Relaxed structures: Sr4Zr4O11

One point defect at a time was put into Sr4Zr4O11: Sr vacancy (site 1 of 4); Zr vacancy (site 3 of 4). The perfect cell has 38 atoms. Its lattice was held, and the atoms relaxed.

Sr4Zr4O11 (P1), relaxed in HSE06:
38
Lattice="5.792 -5.8411 0.0017 -5.8096 -5.7999 0.0026 0.0081 5.8006 -8.2007" pbc="T T T"
Sr -2.848 -2.903 -8.151
O 0.428 -2.668 -8.165
O -3.291 0.206 -8.163
O 2.509 0.185 -8.163
Sr -2.839 2.917 -8.153
O 0.437 3.153 -8.168
O -1.226 -4.425 -6.425
O -1.619 -1.508 -6.367
O 4.182 -1.529 -6.367
O -1.217 1.395 -6.427
Zr 0.029 -2.773 -6.128
Zr 2.922 0.134 -6.123
Zr -2.879 0.155 -6.123
Zr 0.038 3.048 -6.13
O 1.68 -4.025 -5.839
O -4.511 -1.111 -5.795
O 1.29 -1.132 -5.796
O 1.689 1.795 -5.842
Sr 0.025 -5.558 -4.103
O -0.362 -2.897 -4.051
O 5.439 -2.918 -4.051
Sr -2.908 -2.595 -4.101
Sr 2.893 -2.615 -4.102
Sr 0.033 0.263 -4.106
O -2.498 -5.72 -4.047
O -2.489 0.1 -4.049
O 1.316 -7.01 -2.35
O 1.325 -1.19 -2.352
Zr -0.007 -8.582 -2.016
Zr -2.894 -5.669 -2.011
Zr 2.907 -5.689 -2.011
Zr 0.002 -2.761 -2.018
O -1.593 -7.272 -1.678
O 4.475 -4.367 -1.693
O -1.326 -4.347 -1.692
O -1.584 -1.452 -1.68
Sr -0.023 -11.612 0.003
Sr -0.015 -5.791 0.001

A neutral Sr vacancy (site 1 of 4) in Sr4Zr4O11 (P1), 38-atom cell, spin-polarized, relaxed in HSE06:
37
Lattice="5.792 -5.8411 0.0017 -5.8096 -5.7999 0.0026 0.0081 5.8006 -8.2007" pbc="T T T"
O 0.463 -2.679 -8.196
O 2.509 0.259 -8.187
O -3.105 0.396 -8.187
O 0.434 2.843 -8.198
Sr -2.827 -2.967 -8.096
Sr -0.011 0.1 -8.139
Sr 2.942 -2.929 -8.038
O -1.584 -1.462 -6.402
O -1.239 1.42 -6.286
O -1.377 -4.272 -6.228
Zr 0.046 -2.79 -6.161
O 4.133 -1.594 -6.24
Zr -2.918 0.15 -6.154
Zr 0.059 3.082 -6.157
Zr 2.955 0.117 -6.143
O 1.292 -1.136 -5.88
O 1.665 -4.038 -5.786
O -4.419 -1.204 -5.767
O 1.618 1.719 -5.817
Sr 0.028 0.26 -4.255
Sr -2.83 -2.65 -4.233
Sr -0.003 -5.522 -4.127
Sr 2.948 -2.665 -4.129
O -2.557 -5.732 -4.032
O 5.556 -2.892 -4.025
O -0.27 -2.807 -4.044
O -2.506 0.058 -4.043
O 1.208 -6.874 -2.29
O 1.405 -1.261 -2.339
Zr -0.071 -8.513 -1.989
Zr 2.981 -5.768 -1.994
Zr -2.852 -5.733 -1.971
Zr -0.058 -2.658 -1.982
O -1.227 -4.408 -1.872
O 4.262 -4.18 -1.866
O -1.741 -1.603 -1.76
O -1.597 -7.251 -1.615

A neutral Sr vacancy (site 1 of 4) in Sr4Zr4O11 (P1), 38-atom cell, spin-polarized, relaxed in PBEsol:
37
Lattice="5.762 -5.815 -0.0013 -5.794 -5.7883 0.0001 0.0156 5.7779 -8.1753" pbc="T T T"
O 2.484 0.258 -8.166
O -3.13 0.407 -8.164
Sr -2.812 -2.979 -8.074
Sr -0.012 0.082 -8.12
Sr 2.939 -2.93 -8.019
O -1.597 -1.48 -6.407
O -1.214 1.391 -6.283
O -1.357 -4.281 -6.236
Zr 0.047 -2.78 -6.15
O 4.095 -1.613 -6.225
Zr -2.907 0.144 -6.14
Zr 2.945 0.115 -6.128
Zr 0.069 3.07 -6.143
O 1.265 -1.112 -5.851
O 1.671 -4.01 -5.75
O 1.634 1.727 -5.781
O -4.419 -1.193 -5.723
Sr -2.824 -2.627 -4.218
Sr 0.031 0.272 -4.241
Sr -0.013 -5.481 -4.125
Sr 2.938 -2.645 -4.114
O -2.529 -5.728 -4.025
O 5.523 -2.9 -4.017
O -0.29 -2.813 -4.038
O -2.47 0.039 -4.035
O 1.405 -1.264 -2.361
O 1.173 -6.831 -2.311
Zr -0.078 -8.482 -1.99
Zr -2.847 -5.716 -1.967
Zr 2.952 -5.744 -1.997
Zr -0.06 -2.65 -1.98
O -1.217 -4.407 -1.859
O 4.21 -4.139 -1.864
O -1.758 -1.619 -1.751
O -1.599 -7.226 -1.56
O 0.476 -8.447 -0.002
O 0.445 -2.956 -0.001

A neutral Sr vacancy (site 1 of 4) in Sr4Zr4O11 (P1), 38-atom cell, spin-polarized, relaxed in r2SCAN:
37
Lattice="5.7977 -5.8455 0.0008 -5.8268 -5.8156 0.0012 0.0134 5.8091 -8.2213" pbc="T T T"
O 0.474 -2.678 -8.218
Sr -0.017 0.086 -8.16
O 2.504 0.257 -8.21
O -3.129 0.393 -8.207
Sr -2.832 -2.972 -8.118
Sr 2.955 -2.931 -8.059
O -1.593 -1.472 -6.426
O -1.374 -4.291 -6.262
O 4.135 -1.6 -6.25
O -1.237 1.415 -6.312
Zr 0.046 -2.797 -6.18
Zr -2.926 0.147 -6.17
Zr 2.96 0.12 -6.163
Zr 0.066 3.086 -6.176
O 1.288 -1.132 -5.892
O 1.671 -4.038 -5.792
O -4.435 -1.207 -5.77
O 1.631 1.729 -5.828
Sr 0.029 0.258 -4.262
Sr -2.843 -2.653 -4.232
Sr -0.013 -5.531 -4.144
O -0.284 -2.818 -4.058
Sr 2.956 -2.667 -4.133
O -2.502 0.057 -4.055
O -2.565 -5.734 -4.045
O 5.562 -2.905 -4.037
O 1.412 -1.269 -2.361
O 1.2 -6.886 -2.312
Zr -0.072 -8.533 -1.997
Zr 2.975 -5.771 -2.002
Zr -2.869 -5.74 -1.978
Zr -0.057 -2.666 -1.989
O -1.235 -4.419 -1.868
O 4.255 -4.174 -1.868
O -1.752 -1.612 -1.767
O -1.604 -7.261 -1.611
O 0.433 -2.964 0.001

A neutral Zr vacancy (site 3 of 4) in Sr4Zr4O11 (P1), 38-atom cell, relaxed in HSE06:
37
Lattice="5.792 -5.8411 0.0017 -5.8096 -5.7999 0.0026 0.0081 5.8006 -8.2007" pbc="T T T"
O -3.066 -0.232 -8.182
O -0.219 -2.797 -8.144
Sr 0.141 -5.65 -7.983
O 2.643 0.377 -8.021
Sr -2.868 -2.755 -7.9
O 1.705 -3.949 -6.435
O 4.138 -1.585 -6.407
O -1.089 1.272 -6.373
Zr -0.031 3.035 -6.152
O -1.133 -4.523 -6.092
Zr 2.893 0.231 -6.065
Zr -2.869 0.267 -6.12
Zr -0.029 -2.778 -6.029
O 1.218 -1.116 -6.008
O -4.612 -1.068 -5.909
O -1.672 -1.569 -5.838
O 1.71 1.883 -5.709
O 3.006 -5.337 -4.173
Sr 2.845 -2.714 -4.228
Sr -0.123 0.239 -4.172
O 5.403 -3.001 -4.065
O -2.642 -5.962 -4.001
Sr -0.08 -5.595 -4.028
O 0.299 -3.141 -3.969
Sr -3.226 -2.179 -3.912
O 0.989 -1.028 -2.188
O 0.908 -6.977 -2.123
Zr -0.181 -8.51 -2.015
O -2.091 -7.807 -1.957
Zr -3.018 -5.758 -2.003
O -4.401 -4.118 -1.994
Zr -0.192 -2.71 -1.998
O -1.793 -1.746 -1.994
O -1.176 -4.627 -1.9
Sr 2.59 -8.075 -0.081
Sr 0.15 -5.59 -0.017
O 0.419 -2.925 -0.028

A neutral Zr vacancy (site 3 of 4) in Sr4Zr4O11 (P1), 38-atom cell, relaxed in PBEsol:
37
Lattice="5.762 -5.815 -0.0013 -5.794 -5.7883 0.0001 0.0156 5.7779 -8.1753" pbc="T T T"
O -3.057 -0.266 -8.155
O -0.213 -2.742 -8.117
Sr 0.155 -5.631 -7.967
O 2.605 0.358 -8.009
Sr -2.852 -2.756 -7.868
O 1.707 -3.919 -6.441
O 4.101 -1.588 -6.395
O -1.062 1.244 -6.357
O -1.118 -4.522 -6.105
Zr -2.855 0.267 -6.101
Zr -0.028 3.024 -6.139
Zr -0.032 -2.764 -6.004
O 1.204 -1.097 -5.953
Zr 2.88 0.235 -6.046
O -4.606 -1.055 -5.891
O -1.686 -1.576 -5.808
O 1.73 1.903 -5.68
O 2.996 -5.309 -4.15
Sr 2.826 -2.693 -4.22
O 5.369 -2.997 -4.059
Sr -0.144 0.241 -4.149
O -2.602 -5.959 -3.995
Sr -0.091 -5.58 -4.024
O 0.306 -3.158 -3.959
Sr -3.224 -2.175 -3.905
O 0.982 -1.025 -2.207
O 0.902 -6.944 -2.14
Zr -0.195 -8.483 -2.015
O -2.113 -7.799 -1.953
Zr -3.005 -5.75 -2
O -4.399 -4.123 -1.97
Zr -0.189 -2.707 -1.995
O -1.801 -1.739 -1.997
O -1.175 -4.621 -1.891
Sr 2.564 -8.039 -0.09
Sr 0.136 -5.589 -0.023
O 0.429 -2.917 -0.029

A neutral Zr vacancy (site 3 of 4) in Sr4Zr4O11 (P1), 38-atom cell, relaxed in r2SCAN:
37
Lattice="5.7977 -5.8455 0.0008 -5.8268 -5.8156 0.0012 0.0134 5.8091 -8.2213" pbc="T T T"
O -0.217 -2.771 -8.164
O -3.07 -0.246 -8.202
O 2.644 0.374 -8.05
Sr 0.129 -5.678 -8.014
Sr -2.875 -2.77 -7.914
O 1.709 -3.946 -6.461
O 4.136 -1.59 -6.428
O -1.088 1.263 -6.386
Zr -0.031 3.036 -6.168
O -1.135 -4.535 -6.125
Zr 2.898 0.233 -6.081
Zr -2.88 0.265 -6.134
Zr -0.033 -2.781 -6.044
O 1.214 -1.108 -6.01
O -4.629 -1.071 -5.926
O -1.686 -1.576 -5.841
O 1.725 1.896 -5.722
O 2.99 -5.338 -4.176
Sr 2.842 -2.711 -4.242
Sr -0.143 0.228 -4.171
O 5.409 -3.005 -4.077
O -2.633 -5.975 -4.015
Sr -0.076 -5.607 -4.044
O 0.298 -3.151 -3.982
Sr -3.237 -2.204 -3.921
O 0.996 -1.028 -2.203
O 0.908 -6.984 -2.136
Zr -0.192 -8.524 -2.023
O -2.11 -7.828 -1.963
Zr -3.022 -5.772 -2.009
O -4.406 -4.126 -1.993
Zr -0.188 -2.716 -2.004
O -1.791 -1.731 -2.006
O -1.182 -4.632 -1.901
Sr 2.586 -8.098 -0.091
Sr 0.14 -5.615 -0.016
O 0.421 -2.923 -0.026
